Relaxed structures: MnCdPI

Superlattices of MnCdPI and MnCdAsI were built with (0001) interfaces. Each has n planes of P and then n of As, and n was varied. Indices refer to the conventional cell of the ordered crystal (P3m1). Each stands free: its atoms and lattice relaxed, so the two kinds of layer share one in-plane lattice. The two pure crystals are given unstrained, in the same structure.

Mn2Cd2AsPI2 (P3m1), 2 + 2 superlattice, spin-polarized, relaxed in PBE (GPAW):
{"group": "P3m1", "cell": {"a": 3.961, "c": 28.943}, "sites": [["As", "1a", 0, 0, 0.1939], ["As", "1a", 0, 0, 0.4455], ["Cd", "1b", "1/3", "2/3", 0.1335], ["Cd", "1b", "1/3", "2/3", 0.387], ["Cd", "1b", "1/3", "2/3", 0.6384], ["Cd", "1b", "1/3", "2/3", 0.8849], ["I", "1c", "2/3", "1/3", 0.0603], ["I", "1c", "2/3", "1/3", 0.3062], ["I", "1c", "2/3", "1/3", 0.5573], ["I", "1c", "2/3", "1/3", 0.8109], ["Mn", "1b", "1/3", "2/3", 0.2345], ["Mn", "1b", "1/3", "2/3", 0.4872], ["Mn", "1b", "1/3", "2/3", 0.7314], ["Mn", "1b", "1/3", "2/3", 0.9777], ["P", "1a", 0, 0, 0.7019], ["P", "1a", 0, 0, 0.9495]]}
